Relaxed structures: Co2SiO4

Biaxial strain was applied to Co2SiO4 in the (001) plane. Positive strain is tensile. Indices refer to the conventional cell of the ordered crystal (Fd-3m). The atoms and the rest of the lattice relaxed, so that the only stress is the imposed one.

Co2SiO4 (Fd-3m), -0.5% biaxial strain in the (001) plane, spin-polarized, relaxed in PBE (VASP):
{"group": "I4_1/amd", "origin": 2, "cell": {"a": 5.739, "c": 8.196}, "sites": [["Co", "8d", 0, 0, 0.5], ["O", "16h", 0, 0.0147, 0.7571], ["Si", "4a", 0, 0.25, 0.875]]}

Co2SiO4 (Fd-3m), +0.5% biaxial strain in the (001) plane, spin-polarized, relaxed in PBE (VASP):
{"group": "I4_1/amd", "origin": 2, "cell": {"a": 5.797, "c": 8.119}, "sites": [["Co", "8d", 0, 0, 0.5], ["O", "16h", 0, 0.0147, 0.7575], ["Si", "4a", 0, 0.25, 0.875]]}

Co2SiO4 (Fd-3m), +1% biaxial strain in the (001) plane, spin-polarized, relaxed in PBE (VASP):
{"group": "I4_1/amd", "origin": 2, "cell": {"a": 5.826, "c": 8.081}, "sites": [["Co", "8d", 0, 0, 0.5], ["O", "16h", 0, 0.0147, 0.7577], ["Si", "4a", 0, 0.25, 0.875]]}

Co2SiO4 (Fd-3m), +1% biaxial strain in the (001) plane, other dimensions held, spin-polarized, relaxed in PBE (VASP):
{"group": "I4_1/amd", "origin": 2, "cell": {"a": 5.826, "c": 8.157}, "sites": [["Co", "8d", 0, 0, 0.5], ["O", "16h", 0, 0.0151, 0.7576], ["Si", "4a", 0, 0.25, 0.875]]}
